Relaxed structures: SrAgAs

The amount of Cd in SrAgAs was varied, by putting it in place of one Ag atom in cells of 24 and 12 atoms. In each cell the atoms and the lattice relaxed.

SrAgAs (P63/mmc), relaxed in PBEsol+D3(BJ) (GPAW):
{"group": "P6_3/mmc", "cell": {"a": 4.449, "c": 8.017}, "sites": [["Ag", "2d", "1/3", "2/3", 0.75], ["As", "2c", "1/3", "2/3", 0.25], ["Sr", "2a", 0, 0, 0]]}

SrAgAs (P63/mmc), relaxed in LDA (SIESTA):
{"group": "P6_3/mmc", "cell": {"a": 4.454, "c": 8.1}, "sites": [["Ag", "2d", "1/3", "2/3", 0.75], ["As", "2c", "1/3", "2/3", 0.25], ["Sr", "2a", 0, 0, 0]]}

Cd substituting for Ag in SrAgAs (P63/mmc), 12.5% Cd, relaxed in PBEsol (VASP):
{"group": "P-6m2", "cell": {"a": 9.04, "c": 8.257}, "sites": [["Ag", "1b", 0, 0, 0.5], ["Ag", "3j", 0.1657, 0.3313, 0], ["Ag", "3k", 0.5002, 0.0004, 0.5], ["As", "1a", 0, 0, 0], ["As", "1f", "2/3", "1/3", 0.5], ["As", "3j", 0.0044, 0.5022, 0], ["As", "3k", 0.167, 0.3339, 0.5], ["Cd", "1e", "2/3", "1/3", 0], ["Sr", "2h", "1/3", "2/3", 0.2527], ["Sr", "6n", 0.3285, 0.1642, 0.2545]]}

Cd substituting for Ag in SrAgAs (P63/mmc), 12.5% Cd, relaxed in PBEsol+D3(BJ) (GPAW):
{"group": "P-6m2", "cell": {"a": 8.954, "c": 7.971}, "sites": [["Ag", "1e", "2/3", "1/3", 0], ["Ag", "3j", 0.1665, 0.3329, 0], ["Ag", "3k", 0.5008, 0.0016, 0.5], ["As", "1a", 0, 0, 0], ["As", "1f", "2/3", "1/3", 0.5], ["As", "3j", 0.0008, 0.5004, 0], ["As", "3k", 0.1684, 0.3367, 0.5], ["Cd", "1b", 0, 0, 0.5], ["Sr", "2h", "1/3", "2/3", 0.2476], ["Sr", "6n", 0.3379, 0.1689, 0.246]]}

Cd substituting for Ag in SrAgAs (P63/mmc), 12.5% Cd, relaxed in r2SCAN (VASP):
{"group": "P-6m2", "cell": {"a": 9.132, "c": 8.374}, "sites": [["Ag", "1f", "2/3", "1/3", 0.5], ["Ag", "3j", 0.5009, 0.0017, 0], ["Ag", "3k", 0.1664, 0.3329, 0.5], ["As", "1b", 0, 0, 0.5], ["As", "1e", "2/3", "1/3", 0], ["As", "3j", 0.1683, 0.3367, 0], ["As", "3k", 0.0006, 0.5003, 0.5], ["Cd", "1a", 0, 0, 0], ["Sr", "2h", "1/3", "2/3", 0.2526], ["Sr", "6n", 0.3383, 0.1692, 0.2546]]}

Cd substituting for Ag in SrAgAs (P63/mmc), 12.5% Cd, relaxed in LDA (SIESTA):
{"group": "P-6m2", "cell": {"a": 8.965, "c": 8.054}, "sites": [["Ag", "1a", 0, 0, 0], ["Ag", "3j", 0.0003, 0.5001, 0], ["Ag", "3k", 0.3314, 0.1657, 0.5], ["As", "1b", 0, 0, 0.5], ["As", "1c", "1/3", "2/3", 0], ["As", "3j", 0.3341, 0.167, 0], ["As", "3k", 0.502, 0.004, 0.5], ["Cd", "1d", "1/3", "2/3", 0.5], ["Sr", "2i", "2/3", "1/3", 0.2477], ["Sr", "6n", 0.1643, 0.3285, 0.246]]}

Cd substituting for Ag in SrAgAs (P63/mmc), 25% Cd, relaxed in PBEsol (VASP):
12
Lattice="4.5542 0 0 -2.2771 3.9441 0 0 0 16.4815" pbc="T T T"
Ag 2.277 1.315 2.011
As 0 2.629 2.052
Sr 0 0 4.003
As 2.277 1.315 6.181
Cd 0 2.629 6.181
Sr 0 0 8.358
As 0 2.629 10.309
Ag 2.277 1.315 10.35
Sr 0 0 12.386
As 2.277 1.315 14.421
Ag 0 2.629 14.421
Sr 0 0 16.457

Cd substituting for Ag in SrAgAs (P63/mmc), 25% Cd, relaxed in PBEsol+D3(BJ) (GPAW):
12
Lattice="4.5123 0 0 -2.2561 3.9078 0 0 0 15.8455" pbc="T T T"
Ag 2.256 1.303 1.928
As 0 2.605 1.986
Sr 0 0 3.86
As 2.256 1.303 5.942
Cd 0 2.605 5.942
Sr 0 0 8.024
As 0 2.605 9.898
Ag 2.256 1.303 9.956
Sr 0 0 11.906
As 2.256 1.303 13.865
Ag 0 2.605 13.865
Sr 0 0 15.824

Cd substituting for Ag in SrAgAs (P63/mmc), 25% Cd, relaxed in r2SCAN (VASP):
12
Lattice="4.5982 0 0 -2.2991 3.9821 0 0 0 16.7499" pbc="T T T"
Ag 2.299 1.327 2.046
As 0 2.655 2.077
Sr 0 0 4.068
As 2.299 1.327 6.281
Cd 0 2.655 6.281
Sr 0 0 8.494
Ag 2.299 1.327 10.516
As 0 2.655 10.485
Sr 0 0 12.589
As 2.299 1.327 14.656
Ag 0 2.655 14.656
Sr 0 0 16.724

Cd substituting for Ag in SrAgAs (P63/mmc), 25% Cd, relaxed in LDA (SIESTA):
12
Lattice="4.5187 0 0 -2.2594 3.9133 0 0 0 16.0197" pbc="T T T"
Ag 2.259 1.304 1.953
As 0 2.609 2.009
Sr 0 0 3.905
As 2.259 1.304 6.007
Cd 0 2.609 6.007
Sr 0 0 8.11
As 0 2.609 10.006
Ag 2.259 1.304 10.062
Sr 0 0 12.035
As 2.259 1.304 14.017
Ag 0 2.609 14.017
Sr 0 0 15.999
